Crystal record: BaNi2GePb (I4mm)

BaNi2GePb was derived from BaNi2GeSn (I4mm; itself made from CeNi2Ge2 by substitution) by replacing Sn by Pb.

The geometry is from PBE (VASP, 500 eV cutoff) under symmetry constraints. Values from the machine-learned potential PET-OMat-S follow a separate relaxation.

Computing times, on virtual CPUs of a shared server
Method | k-points | One run
PBE (VASP) | 8×8×8 | 98 s on 1 CPU
r2SCAN (VASP) | 8×8×8 | 3.4 min on 2 CPUs
PET-OMat-S | n/a | under 1 s on 1 CPU
One run is the wall time to compute the 5-atom cell from scratch, at fixed geometry with those k-points, plus any analysis of its bands, orbitals and charges, which differs between methods.

A machine-learned potential finds that this structure, once disturbed, distorts and gains at least 19 meV per atom. The density of states is a broadened average over interpolated bands, and can be 20% or more from the value at the Fermi level itself. The properties listed below are for a state with no moment on Ni.

The crystal is tetragonal (I4mm). Its primitive cell in extended XYZ format, in Å:
5
Lattice="3.1434 0 3.1434 3.1434 0 -3.1434 -3.1434 5.8265 0" pbc="T T T"
Ni 1.572 2.741 -1.572
Ni 1.572 2.741 1.572
Ge 3.143 1.922 0
Pb 0 4.137 0
Ba 0 0.111 0

Method | Formation energy (eV/atom) | Volume per atom (Å³) | Density of states at E_F (states/eV per atom)
PBE | −0.296 | 23.03 | 0.68
PET-OMat-S | −0.286 | 22.81 | n/a

It has no band gap in PBE, and the states at the Fermi level are mainly Ni d.

At 0 K, PET-OMat-S finds it unstable, with imaginary vibration at the zone centre (down to 55i cm⁻¹).